Relaxed structures: BiSb3Te6

One point defect at a time was put into BiSb3Te6: Sb vacancy (site 2 of 3); Te vacancy (site 3 of 6); Te vacancy (site 4 of 6). The perfect cell has 30 atoms. Its lattice was held, and the atoms relaxed.

A neutral Sb vacancy (site 2 of 3) in BiSb3Te6 (Cm), 30-atom cell, spin-polarized, relaxed in PBE+D3(BJ) (VASP):
29
Lattice="-7.448 0 0 -3.724 0 -6.4502 2.4827 -19.9785 0" pbc="T T T"
Te -8.685 -13.571 -6.446
Sb -3.688 -11.787 -6.401
Te -6.223 -3.863 -6.434
Sb -8.698 -2.127 -6.442
Te -3.73 -0.15 -6.446
Bi -7.455 -17.999 -4.289
Te -2.49 -16.2 -4.3
Te -4.961 -13.571 -4.304
Sb -7.412 -11.787 -4.35
Te -2.451 -9.926 -4.265
Sb -4.937 -7.876 -4.298
Te -7.459 -6.375 -4.251
Te -2.499 -3.863 -4.317
Sb -4.974 -2.127 -4.309
Te -7.454 -0.15 -4.305
Bi -3.727 -18.027 -2.15
Te -6.21 -16.175 -2.15
Te -1.251 -13.519 -2.15
Sb -3.777 -11.796 -2.15
Te -6.256 -9.922 -2.15
Te -3.665 -6.316 -2.15
Te -6.214 -3.869 -2.15
Sb -1.247 -2.186 -2.15
Te -3.741 -0.131 -2.15
Bi -0.007 -17.999 -0.011
Te -2.49 -16.2 0
Te -2.451 -9.926 -0.035
Sb -4.937 -7.876 -0.002
Te -0.011 -6.375 -0.049

A neutral Te vacancy (site 3 of 6) in BiSb3Te6 (Cm), 30-atom cell, relaxed in PBE+D3(BJ) (VASP):
29
Lattice="-7.448 0 0 -3.724 0 -6.4502 2.4827 -19.9785 0" pbc="T T T"
Sb -4.789 -1.991 -4.595
Bi -7.428 -18.102 -4.263
Te -4.961 -13.618 -4.3
Sb -7.44 -11.923 -4.293
Te -2.476 -9.959 -4.302
Sb -4.956 -7.987 -4.314
Te -7.442 -6.292 -4.304
Te -7.445 -0.104 -4.3
Te -2.508 -16.294 -4.245
Te -2.439 -3.669 -4.228
Bi -3.704 -18.102 -2.188
Te -6.232 -16.294 -2.205
Te -1.237 -13.618 -2.15
Sb -3.716 -11.923 -2.157
Te -6.163 -3.669 -2.223
Te -3.721 -0.104 -2.15
Te -6.2 -9.959 -2.149
Sb -1.232 -7.987 -2.136
Te -3.718 -6.292 -2.146
Sb -1.065 -1.991 -1.855
Bi -0.076 -18.062 0
Te -2.463 -16.26 0
Te -4.962 -13.63 0
Sb -0.008 -11.887 0
Te -2.485 -9.957 0
Sb -4.983 -8.019 0
Te -0.002 -6.257 0
Te -2.532 -3.713 0
Sb -5.341 -1.955 0

A neutral Te vacancy (site 4 of 6) in BiSb3Te6 (Cm), 30-atom cell, relaxed in PBE+D3(BJ) (VASP):
29
Lattice="-7.448 0 0 -3.724 0 -6.4502 2.4827 -19.9785 0" pbc="T T T"
Sb -4.914 -7.964 -4.408
Bi -7.434 -18.031 -4.299
Te -2.47 -16.239 -4.297
Te -4.961 -13.568 -4.307
Sb -7.45 -11.903 -4.301
Te -7.453 -6.381 -4.299
Te -2.498 -3.79 -4.343
Sb -4.955 -2.097 -4.298
Te -7.439 -0.108 -4.287
Te -2.453 -9.9 -4.248
Bi -3.71 -18.031 -2.152
Te -6.194 -16.239 -2.153
Te -6.177 -9.9 -2.202
Te -3.729 -6.381 -2.151
Sb -1.231 -2.097 -2.152
Te -3.715 -0.108 -2.163
Te -1.237 -13.568 -2.143
Sb -3.726 -11.903 -2.149
Te -6.222 -3.79 -2.108
Sb -1.19 -7.964 -2.042
Bi -0.014 -18.02 0
Te -2.477 -16.188 0
Te -4.968 -13.577 0
Sb -0.029 -11.776 0
Te -2.539 -9.911 0
Sb -5.142 -7.953 0
Te -2.436 -3.785 0
Sb -4.97 -2.079 0
Te 0.008 -0.14 0
